Relaxed structures: GaAl3P2Sb2

A uniaxial stress strained GaAl3P2Sb2 along [001]. Positive strain is tensile. Indices refer to the conventional cell of the ordered crystal (Amm2). On the tetragonal axes of the simpler crystal in which Al and Ga aren't told apart, [001] is of the type <001>. The atoms and the rest of the lattice relaxed, so that the only stress is the imposed one.

GaAl3P2Sb2 (Amm2), relaxed in PBEsol:
{"group": "Amm2", "cell": {"a": 4.098, "b": 8.19, "c": 11.623}, "sites": [["Al", "2b", 0.5, 0, 0.4846], ["Al", "4d", 0, 0.2481, 0.7642], ["Ga", "2b", 0.5, 0, 0.9882], ["P", "4e", 0.5, 0.2484, 0.8748], ["Sb", "2a", 0, 0, 0.1257], ["Sb", "2a", 0, 0, 0.6236]]}

GaAl3P2Sb2 (Amm2), relaxed in r2SCAN+D3(BJ):
{"group": "Amm2", "cell": {"a": 4.089, "b": 8.174, "c": 11.607}, "sites": [["Al", "2b", 0.5, 0, 0.4851], ["Al", "4d", 0, 0.2483, 0.764], ["Ga", "2b", 0.5, 0, 0.9881], ["P", "4e", 0.5, 0.2489, 0.8747], ["Sb", "2a", 0, 0, 0.1255], ["Sb", "2a", 0, 0, 0.6239]]}

GaAl3P2Sb2 (Amm2), -1% uniaxial strain along [001], relaxed in HSE06:
{"group": "Amm2", "cell": {"a": 4.119, "b": 8.237, "c": 11.539}, "sites": [["Al", "2b", 0.5, 0, 0.4852], ["Al", "4d", 0, 0.2486, 0.764], ["Ga", "2b", 0.5, 0, 0.988], ["P", "4e", 0.5, 0.2493, 0.8746], ["Sb", "2a", 0, 0, 0.1257], ["Sb", "2a", 0, 0, 0.624]]}

GaAl3P2Sb2 (Amm2), -1% uniaxial strain along [001], relaxed in PBEsol:
{"group": "Amm2", "cell": {"a": 4.112, "b": 8.217, "c": 11.507}, "sites": [["Al", "2b", 0.5, 0, 0.4843], ["Al", "4d", 0, 0.248, 0.7643], ["Ga", "2b", 0.5, 0, 0.9883], ["P", "4e", 0.5, 0.2483, 0.8747], ["Sb", "2a", 0, 0, 0.1259], ["Sb", "2a", 0, 0, 0.6234]]}

GaAl3P2Sb2 (Amm2), -1% uniaxial strain along [001], relaxed in r2SCAN:
{"group": "Amm2", "cell": {"a": 4.12, "b": 8.239, "c": 11.545}, "sites": [["Al", "2b", 0.5, 0, 0.4851], ["Al", "4d", 0, 0.2483, 0.764], ["Ga", "2b", 0.5, 0, 0.9881], ["P", "4e", 0.5, 0.249, 0.8746], ["Sb", "2a", 0, 0, 0.1256], ["Sb", "2a", 0, 0, 0.6239]]}

GaAl3P2Sb2 (Amm2), -1% uniaxial strain along [001], relaxed in r2SCAN+D3(BJ):
{"group": "Amm2", "cell": {"a": 4.102, "b": 8.2, "c": 11.491}, "sites": [["Al", "2b", 0.5, 0, 0.4848], ["Al", "4d", 0, 0.2482, 0.7642], ["Ga", "2b", 0.5, 0, 0.9881], ["P", "4e", 0.5, 0.2488, 0.8746], ["Sb", "2a", 0, 0, 0.1257], ["Sb", "2a", 0, 0, 0.6238]]}

GaAl3P2Sb2 (Amm2), -2% uniaxial strain along [001], relaxed in HSE06:
{"group": "Amm2", "cell": {"a": 4.132, "b": 8.264, "c": 11.422}, "sites": [["Al", "2b", 0.5, 0, 0.4849], ["Al", "4d", 0, 0.2485, 0.7641], ["Ga", "2b", 0.5, 0, 0.988], ["P", "4e", 0.5, 0.2492, 0.8745], ["Sb", "2a", 0, 0, 0.1259], ["Sb", "2a", 0, 0, 0.6239]]}

GaAl3P2Sb2 (Amm2), -2% uniaxial strain along [001], relaxed in PBEsol:
{"group": "Amm2", "cell": {"a": 4.126, "b": 8.245, "c": 11.39}, "sites": [["Al", "2b", 0.5, 0, 0.484], ["Al", "4d", 0, 0.2478, 0.7645], ["Ga", "2b", 0.5, 0, 0.9883], ["P", "4e", 0.5, 0.2481, 0.8747], ["Sb", "2a", 0, 0, 0.1261], ["Sb", "2a", 0, 0, 0.6233]]}

GaAl3P2Sb2 (Amm2), -2% uniaxial strain along [001], relaxed in r2SCAN:
{"group": "Amm2", "cell": {"a": 4.134, "b": 8.266, "c": 11.429}, "sites": [["Al", "2b", 0.5, 0, 0.4848], ["Al", "4d", 0, 0.2482, 0.7642], ["Ga", "2b", 0.5, 0, 0.9882], ["P", "4e", 0.5, 0.2489, 0.8746], ["Sb", "2a", 0, 0, 0.1258], ["Sb", "2a", 0, 0, 0.6238]]}

GaAl3P2Sb2 (Amm2), -2% uniaxial strain along [001], relaxed in r2SCAN+D3(BJ):
{"group": "Amm2", "cell": {"a": 4.115, "b": 8.228, "c": 11.375}, "sites": [["Al", "2b", 0.5, 0, 0.4846], ["Al", "4d", 0, 0.2481, 0.7643], ["Ga", "2b", 0.5, 0, 0.9881], ["P", "4e", 0.5, 0.2487, 0.8746], ["Sb", "2a", 0, 0, 0.1258], ["Sb", "2a", 0, 0, 0.6237]]}

GaAl3P2Sb2 (Amm2), -3% uniaxial strain along [001], relaxed in HSE06:
{"group": "Amm2", "cell": {"a": 4.146, "b": 8.292, "c": 11.306}, "sites": [["Al", "2b", 0.5, 0, 0.4846], ["Al", "4d", 0, 0.2484, 0.7643], ["Ga", "2b", 0.5, 0, 0.988], ["P", "4e", 0.5, 0.2491, 0.8745], ["Sb", "2a", 0, 0, 0.126], ["Sb", "2a", 0, 0, 0.6238]]}

GaAl3P2Sb2 (Amm2), -3% uniaxial strain along [001], relaxed in PBEsol:
{"group": "Amm2", "cell": {"a": 4.14, "b": 8.273, "c": 11.274}, "sites": [["Al", "2b", 0.5, 0, 0.4836], ["Al", "4d", 0, 0.2477, 0.7647], ["Ga", "2b", 0.5, 0, 0.9884], ["P", "4e", 0.5, 0.248, 0.8746], ["Sb", "2a", 0, 0, 0.1264], ["Sb", "2a", 0, 0, 0.6231]]}

GaAl3P2Sb2 (Amm2), -3% uniaxial strain along [001], relaxed in r2SCAN:
{"group": "Amm2", "cell": {"a": 4.147, "b": 8.294, "c": 11.312}, "sites": [["Al", "2b", 0.5, 0, 0.4845], ["Al", "4d", 0, 0.2481, 0.7643], ["Ga", "2b", 0.5, 0, 0.9882], ["P", "4e", 0.5, 0.2488, 0.8745], ["Sb", "2a", 0, 0, 0.126], ["Sb", "2a", 0, 0, 0.6236]]}

GaAl3P2Sb2 (Amm2), -3% uniaxial strain along [001], relaxed in r2SCAN+D3(BJ):
{"group": "Amm2", "cell": {"a": 4.129, "b": 8.256, "c": 11.259}, "sites": [["Al", "2b", 0.5, 0, 0.4843], ["Al", "4d", 0, 0.248, 0.7645], ["Ga", "2b", 0.5, 0, 0.9881], ["P", "4e", 0.5, 0.2486, 0.8745], ["Sb", "2a", 0, 0, 0.126], ["Sb", "2a", 0, 0, 0.6235]]}

GaAl3P2Sb2 (Amm2), -3% uniaxial strain along [001], other dimensions held, relaxed in HSE06:
{"group": "Amm2", "cell": {"a": 4.106, "b": 8.211, "c": 11.306}, "sites": [["Al", "2b", 0.5, 0, 0.4844], ["Al", "4d", 0, 0.2483, 0.7644], ["Ga", "2b", 0.5, 0, 0.988], ["P", "4e", 0.5, 0.2489, 0.8745], ["Sb", "2a", 0, 0, 0.1261], ["Sb", "2a", 0, 0, 0.6237]]}

GaAl3P2Sb2 (Amm2), -3% uniaxial strain along [001], other dimensions held, relaxed in PBEsol:
{"group": "Amm2", "cell": {"a": 4.098, "b": 8.19, "c": 11.274}, "sites": [["Al", "2b", 0.5, 0, 0.4832], ["Al", "4d", 0, 0.2474, 0.7648], ["Ga", "2b", 0.5, 0, 0.9885], ["P", "4e", 0.5, 0.2476, 0.8747], ["Sb", "2a", 0, 0, 0.1266], ["Sb", "2a", 0, 0, 0.6228]]}

GaAl3P2Sb2 (Amm2), -3% uniaxial strain along [001], other dimensions held, relaxed in r2SCAN:
{"group": "Amm2", "cell": {"a": 4.107, "b": 8.213, "c": 11.312}, "sites": [["Al", "2b", 0.5, 0, 0.4843], ["Al", "4d", 0, 0.248, 0.7644], ["Ga", "2b", 0.5, 0, 0.9881], ["P", "4e", 0.5, 0.2486, 0.8746], ["Sb", "2a", 0, 0, 0.126], ["Sb", "2a", 0, 0, 0.6235]]}

GaAl3P2Sb2 (Amm2), -3% uniaxial strain along [001], other dimensions held, relaxed in r2SCAN+D3(BJ):
{"group": "Amm2", "cell": {"a": 4.089, "b": 8.174, "c": 11.259}, "sites": [["Al", "2b", 0.5, 0, 0.484], ["Al", "4d", 0, 0.2479, 0.7646], ["Ga", "2b", 0.5, 0, 0.9881], ["P", "4e", 0.5, 0.2484, 0.8746], ["Sb", "2a", 0, 0, 0.1261], ["Sb", "2a", 0, 0, 0.6234]]}
